Relaxed structures: PtN2O2

In PtN2O2, every N atom was replaced by P or As. Each began in the structure of PtN2O2, and the atoms and the lattice relaxed within its symmetry.

PtN2O2 (R-3m), relaxed in r2SCAN+rVV10 (VASP) (doubtful: two programs disagree under rev-vdW-DF2):
{"group": "R-3m", "cell": {"a": 3.145, "c": 23.292}, "sites": [["N", "6c", 0, 0, 0.4762], ["O", "6c", 0, 0, 0.2936], ["Pt", "3a", 0, 0, 0]]}

PtN2O2 (R-3m), relaxed in vdW-DF3-opt2 (Quantum ESPRESSO):
{"group": "R-3m", "cell": {"a": 3.161, "c": 23.545}, "sites": [["N", "6c", 0, 0, 0.4765], ["O", "6c", 0, 0, 0.2939], ["Pt", "3a", 0, 0, 0]]}

PtN2O2 (R-3m), relaxed in vdW-DF-cx (SIESTA):
{"group": "R-3m", "cell": {"a": 3.14, "c": 23.71}, "sites": [["N", "6c", 0, 0, 0.4762], ["O", "6c", 0, 0, 0.2936], ["Pt", "3a", 0, 0, 0]]}

PtP2O2 (R-3m), unstable to distortion according to a learned potential, relaxed in rev-vdW-DF2 (VASP):
{"group": "R-3m", "cell": {"a": 3.029, "c": 29.462}, "sites": [["O", "6c", 0, 0, 0.2984], ["P", "6c", 0, 0, 0.4632], ["Pt", "3a", 0, 0, 0]]}

PtP2O2 (R-3m), unstable to distortion according to a learned potential, relaxed in vdW-DF3-opt2 (Quantum ESPRESSO):
{"group": "R-3m", "cell": {"a": 3.022, "c": 29.374}, "sites": [["O", "6c", 0, 0, 0.2983], ["P", "6c", 0, 0, 0.463], ["Pt", "3a", 0, 0, 0]]}

PtP2O2 (R-3m), unstable to distortion according to a learned potential, relaxed in vdW-DF-cx (SIESTA):
{"group": "R-3m", "cell": {"a": 3.003, "c": 29.383}, "sites": [["O", "6c", 0, 0, 0.2978], ["P", "6c", 0, 0, 0.4627], ["Pt", "3a", 0, 0, 0]]}

PtAs2O2 (R-3m), unstable to distortion according to a learned potential, relaxed in rev-vdW-DF2 (VASP):
{"group": "R-3m", "cell": {"a": 3.082, "c": 29.999}, "sites": [["As", "6c", 0, 0, 0.4592], ["O", "6c", 0, 0, 0.2999], ["Pt", "3a", 0, 0, 0]]}

PtAs2O2 (R-3m), unstable to distortion according to a learned potential, relaxed in vdW-DF3-opt2 (Quantum ESPRESSO):
{"group": "R-3m", "cell": {"a": 3.077, "c": 29.982}, "sites": [["As", "6c", 0, 0, 0.4591], ["O", "6c", 0, 0, 0.3], ["Pt", "3a", 0, 0, 0]]}

PtAs2O2 (R-3m), unstable to distortion according to a learned potential, relaxed in vdW-DF-cx (SIESTA):
{"group": "R-3m", "cell": {"a": 3.06, "c": 29.763}, "sites": [["As", "6c", 0, 0, 0.4584], ["O", "6c", 0, 0, 0.2993], ["Pt", "3a", 0, 0, 0]]}
